Relaxed structures: TiB2

In TiB2, a fraction x of the Ti atoms was replaced by Zr. Every composition used one cell of 6 atoms with 2 of these sites, and the atoms and the lattice relaxed.

ZrTiB4 (Immm), relaxed in PBE (VASP):
{"group": "Immm", "cell": {"a": 3.107, "b": 5.378, "c": 6.821}, "sites": [["B", "8l", 0, 0.3336, 0.2476], ["Ti", "2c", 0, 0, 0.5], ["Zr", "2a", 0, 0, 0]]}
